Tetragonal Ca2Pd from first principles

Ca2Pd was derived from Ca2Rh (I4/mmm) by replacing Rh by Pd.

Method
Structure relaxed by r2SCAN in our DFT code. Relaxed separately: PBEsol (our DFT code).

Computing times, on virtual CPUs of a shared AMD EPYC server
Method | k-points | One run
r2SCAN (our DFT code) | 11×11×11 | 41 s on 1 CPU
PBEsol (our DFT code) | 11×11×11 | 20 s on 1 CPU
SCAN (VASP) | 11×11×11 | not given
TM (VASP) | 11×11×11 | not given
HSE06 (our DFT code) | 9×9×9 | 32 s on 6 CPUs
HISS (our DFT code) | 9×9×9 | 33 s on 6 CPUs
One run is the wall time to compute the 3-atom cell from scratch, at fixed geometry with those k-points, plus any analysis of its bands, orbitals and charges, which differs between methods.

The plasma energy is the unscreened one, from the bands' slopes on the Fermi surface, which was sampled on a fine grid of its own, and not on the k-mesh. It is not the plasmon's energy, which is shifted by transitions between bands. Among metals that have been measured, Drude fits to optical data mostly come within 10% of such values for simple and noble metals. They are up to about 40% lower for transition metals and their compounds, and lower still for strongly correlated ones. The mean over directions is a root mean square. The resistivity is only the part that phonons cause in a perfect, ordered crystal, by the Boltzmann equation with harmonic phonons and no thermal expansion. In tests, half of 74 compounds measured 1.1 to 2 times r2SCAN's value, or 1.2 to 2.1 times PBEsol's, in part from their defects. A quarter measured more, carbides often several times as much, and a few about a third less than was computed. The mean over directions is the inverse of the mean conductivity, and is near a polycrystal's value.

Structure
data_Ca2Pd
_symmetry_space_group_name_H-M 'I4/mmm'
_symmetry_Int_Tables_number 139
_cell_length_a 3.58
_cell_length_b 3.58
_cell_length_c 13.301
_cell_angle_alpha 90
_cell_angle_beta 90
_cell_angle_gamma 90
loop_
_atom_site_label
_atom_site_fract_x
_atom_site_fract_y
_atom_site_fract_z
Ca1 0 0 0.3732
Pd1 0 0 0

Properties
Method | Formation energy (eV/atom) | Volume per atom (Å³) | Resistivity from phonons at 300 K (mean over directions), in μΩ cm | Drude plasma energy (mean over directions), in eV
r2SCAN | −0.484 | 28.42 | 9.1 | 4.16
PBEsol | −0.456 | 27.34 | 10.2 | 4.01

It has no band gap in r2SCAN. It has none in HSE06 or HISS either.

Stability
At 0 K, r2SCAN finds no imaginary vibration in a supercell of 192 atoms, though the machine-learned potential SevenNet-0 finds a vibration that is very soft or unstable.